Relaxed structures: MgLa2Zn4Si3

In MgLa2Zn4Si3, one Si atom in 9 (4-fold site) was replaced by Al or Sb. All runs used one cell of 30 atoms, in which the atoms and the lattice relaxed.

MgLa2Zn4Si3 (C222), relaxed in vdW-DF3-opt2 (Quantum ESPRESSO) (doubtful: the k-mesh, or the interpolation on it, may be too coarse):
{"group": "C222", "cell": {"a": 5.961, "b": 5.97, "c": 10.673}, "sites": [["La", "4k", 0.25, 0.25, 0.7399], ["Mg", "2a", 0, 0, 0], ["Si", "2b", 0, 0.5, 0], ["Si", "4k", 0.25, 0.25, 0.3679], ["Zn", "2c", 0, 0.5, 0.5], ["Zn", "2d", 0, 0, 0.5], ["Zn", "4k", 0.25, 0.25, 0.1413]]}

Al substituting for Si (4-fold site) in MgLa2Zn4Si3 (C222), 1 in 9, relaxed in PBEsol (our DFT code):
{"group": "C222", "cell": {"a": 5.945, "b": 17.849, "c": 10.627}, "sites": [["Al", "2a", 0, 0, 0], ["La", "4k", 0.25, 0.25, 0.7388], ["La", "8l", 0.2493, 0.0835, 0.2627], ["Mg", "2b", 0, 0.5, 0], ["Mg", "4g", 0, 0.1662, 0], ["Si", "4g", 0, 0.3328, 0], ["Si", "4k", 0.25, 0.25, 0.3674], ["Si", "8l", 0.2492, 0.4161, 0.6306], ["Zn", "2c", 0, 0.5, 0.5], ["Zn", "2d", 0, 0, 0.5], ["Zn", "4h", 0, 0.1675, 0.5], ["Zn", "4h", 0, 0.3328, 0.5], ["Zn", "4k", 0.25, 0.25, 0.1409], ["Zn", "8l", 0.2476, 0.4161, 0.8568]]}

Al substituting for Si (4-fold site) in MgLa2Zn4Si3 (C222), 1 in 9, relaxed in vdW-DF3-opt2 (Quantum ESPRESSO):
{"group": "C222", "cell": {"a": 5.981, "b": 17.957, "c": 10.672}, "sites": [["Al", "2a", 0, 0, 0], ["La", "4k", 0.25, 0.25, 0.7393], ["La", "8l", 0.2495, 0.0835, 0.2623], ["Mg", "2b", 0, 0.5, 0], ["Mg", "4g", 0, 0.1661, 0], ["Si", "4g", 0, 0.3328, 0], ["Si", "4k", 0.25, 0.25, 0.3674], ["Si", "8l", 0.2492, 0.4161, 0.6309], ["Zn", "2c", 0, 0.5, 0.5], ["Zn", "2d", 0, 0, 0.5], ["Zn", "4h", 0, 0.1674, 0.5], ["Zn", "4h", 0, 0.3328, 0.5], ["Zn", "4k", 0.25, 0.25, 0.1403], ["Zn", "8l", 0.2487, 0.4165, 0.8577]]}

Al substituting for Si (4-fold site) in MgLa2Zn4Si3 (C222), 1 in 9, relaxed in r2SCAN (our DFT code):
{"group": "C222", "cell": {"a": 6.011, "b": 18.062, "c": 10.688}, "sites": [["Al", "2a", 0, 0, 0], ["La", "4k", 0.25, 0.25, 0.7395], ["La", "8l", 0.2492, 0.0835, 0.2619], ["Mg", "2b", 0, 0.5, 0], ["Mg", "4g", 0, 0.166, 0], ["Si", "4g", 0, 0.3327, 0], ["Si", "4k", 0.25, 0.25, 0.368], ["Si", "8l", 0.2491, 0.4161, 0.6301], ["Zn", "2c", 0, 0.5, 0.5], ["Zn", "2d", 0, 0, 0.5], ["Zn", "4h", 0, 0.1674, 0.5], ["Zn", "4h", 0, 0.3328, 0.5], ["Zn", "4k", 0.25, 0.25, 0.1402], ["Zn", "8l", 0.2481, 0.4163, 0.8575]]}

Al substituting for Si (4-fold site) in MgLa2Zn4Si3 (C222), 1 in 9, relaxed in HSE06 (our DFT code):
{"group": "C222", "cell": {"a": 6.011, "b": 18.038, "c": 10.815}, "sites": [["Al", "2a", 0, 0, 0], ["La", "4k", 0.25, 0.25, 0.7402], ["La", "8l", 0.2492, 0.0835, 0.261], ["Mg", "2b", 0, 0.5, 0], ["Mg", "4g", 0, 0.1661, 0], ["Si", "4g", 0, 0.3327, 0], ["Si", "4k", 0.25, 0.25, 0.366], ["Si", "8l", 0.2491, 0.4161, 0.6321], ["Zn", "2c", 0, 0.5, 0.5], ["Zn", "2d", 0, 0, 0.5], ["Zn", "4h", 0, 0.1674, 0.5], ["Zn", "4h", 0, 0.333, 0.5], ["Zn", "4k", 0.25, 0.25, 0.14], ["Zn", "8l", 0.2482, 0.4163, 0.8577]]}

Sb substituting for Si (4-fold site) in MgLa2Zn4Si3 (C222), 1 in 9, relaxed in PBEsol (our DFT code):
{"group": "C222", "cell": {"a": 5.949, "b": 17.881, "c": 10.755}, "sites": [["La", "4k", 0.25, 0.25, 0.7368], ["La", "8l", 0.2473, 0.0833, 0.2635], ["Mg", "2b", 0, 0.5, 0], ["Mg", "4g", 0, 0.1695, 0], ["Sb", "2a", 0, 0, 0], ["Si", "4g", 0, 0.3318, 0], ["Si", "4k", 0.25, 0.25, 0.3685], ["Si", "8l", 0.2496, 0.4167, 0.6295], ["Zn", "2c", 0, 0.5, 0.5], ["Zn", "2d", 0, 0, 0.5], ["Zn", "4h", 0, 0.1671, 0.5], ["Zn", "4h", 0, 0.3329, 0.5], ["Zn", "4k", 0.25, 0.25, 0.1446], ["Zn", "8l", 0.2316, 0.4099, 0.8518]]}

Sb substituting for Si (4-fold site) in MgLa2Zn4Si3 (C222), 1 in 9, relaxed in vdW-DF3-opt2 (Quantum ESPRESSO):
{"group": "C222", "cell": {"a": 5.989, "b": 18.002, "c": 10.807}, "sites": [["La", "4k", 0.25, 0.25, 0.7368], ["La", "8l", 0.247, 0.0833, 0.2631], ["Mg", "2b", 0, 0.5, 0], ["Mg", "4g", 0, 0.1694, 0], ["Sb", "2a", 0, 0, 0], ["Si", "4g", 0, 0.3315, 0], ["Si", "4k", 0.25, 0.25, 0.3684], ["Si", "8l", 0.2496, 0.4168, 0.6295], ["Zn", "2c", 0, 0.5, 0.5], ["Zn", "2d", 0, 0, 0.5], ["Zn", "4h", 0, 0.1671, 0.5], ["Zn", "4h", 0, 0.333, 0.5], ["Zn", "4k", 0.25, 0.25, 0.144], ["Zn", "8l", 0.2305, 0.4095, 0.8521]]}

Sb substituting for Si (4-fold site) in MgLa2Zn4Si3 (C222), 1 in 9, relaxed in r2SCAN (our DFT code):
{"group": "C222", "cell": {"a": 6.031, "b": 18.144, "c": 10.767}, "sites": [["La", "4k", 0.25, 0.25, 0.7375], ["La", "8l", 0.2475, 0.0834, 0.2629], ["Mg", "2b", 0, 0.5, 0], ["Mg", "4g", 0, 0.1694, 0], ["Sb", "2a", 0, 0, 0], ["Si", "4g", 0, 0.3316, 0], ["Si", "4k", 0.25, 0.25, 0.3694], ["Si", "8l", 0.2495, 0.4166, 0.6287], ["Zn", "2c", 0, 0.5, 0.5], ["Zn", "2d", 0, 0, 0.5], ["Zn", "4h", 0, 0.1672, 0.5], ["Zn", "4h", 0, 0.3329, 0.5], ["Zn", "4k", 0.25, 0.25, 0.1436], ["Zn", "8l", 0.231, 0.4095, 0.8526]]}

Sb substituting for Si (4-fold site) in MgLa2Zn4Si3 (C222), 1 in 9, relaxed in HSE06 (our DFT code):
{"group": "C222", "cell": {"a": 6.017, "b": 18.084, "c": 10.93}, "sites": [["La", "4k", 0.25, 0.25, 0.7383], ["La", "8l", 0.2473, 0.0833, 0.2616], ["Mg", "2b", 0, 0.5, 0], ["Mg", "4g", 0, 0.1697, 0], ["Sb", "2a", 0, 0, 0], ["Si", "4g", 0, 0.3319, 0], ["Si", "4k", 0.25, 0.25, 0.3672], ["Si", "8l", 0.2497, 0.4167, 0.6312], ["Zn", "2c", 0, 0.5, 0.5], ["Zn", "2d", 0, 0, 0.5], ["Zn", "4h", 0, 0.167, 0.5], ["Zn", "4h", 0, 0.3331, 0.5], ["Zn", "4k", 0.25, 0.25, 0.1439], ["Zn", "8l", 0.2324, 0.41, 0.8529]]}
